Tetragonal ZnCuF4 from first principles

This crystal was derived from CdCuF4 (I4/mcm) by replacing Cd by Zn.

Method
Structure relaxed by PBE in our DFT code. Also run on that structure: the hybrid HSE06 (our DFT code) and r2SCAN (our DFT code). Relaxed separately: the machine-learned potential SevenNet-0.

Computing times, on virtual CPUs of a shared Intel Xeon (Granite Rapids) server
Method | k-points | One run
PBE (our DFT code) | 6×6×6 | 2 min on 1 CPU
r2SCAN (our DFT code) | 6×6×6 | 2 min on 4 CPUs
HSE06 (our DFT code) | 4×4×4 | 84 s on 6 CPUs
SevenNet-0 | n/a | under 1 s on 1 CPU
One run is the wall time to compute the 12-atom cell from scratch, at fixed geometry with those k-points, plus any analysis of its bands, orbitals and charges, which differs between methods.

A machine-learned potential finds that this structure, once disturbed, distorts and gains at least 42 meV per atom. Bulk ZnCuF4 was computed with parallel spins. At its relaxed geometry under PBE, the lower of two antiparallel starts ends within 15 meV per magnetic atom, so the true order is left open.

Structure
data_ZnCuF4
_symmetry_space_group_name_H-M 'I4/mcm'
_symmetry_Int_Tables_number 140
_cell_length_a 5.156
_cell_length_b 5.156
_cell_length_c 10.106
_cell_angle_alpha 90
_cell_angle_beta 90
_cell_angle_gamma 90
loop_
_atom_site_label
_atom_site_fract_x
_atom_site_fract_y
_atom_site_fract_z
F1 0.1888 0.3112 0.1333
Cu1 0 0.5 0
Zn1 0 0 0.25

Zn has 8 F at 2.22 Å; Cu has 4 F at 1.93 Å.

Properties
Property | Method and value
Band gap (eV) | PBE gives 1.05, HSE06 gives 5.02, r2SCAN gives 1.88
Formation energy (eV/atom) | PBE gives −1.813, SevenNet-0 gives −1.805
Spin moment per atom (μB) | PBE gives 0.17, HSE06 gives 0.17, r2SCAN gives 0.17
Volume per atom (Å³) | PBE gives 11.20, SevenNet-0 gives 11.14

In PBE the valence edge is mainly Cu d and F p; the conduction edge is mainly Cu d and F p. In Quantum ESPRESSO, PBE gives a band gap of 0.86 eV.

Stability
At 0 K, PBE finds it unstable, with imaginary vibration at the zone centre (down to 102i cm⁻¹).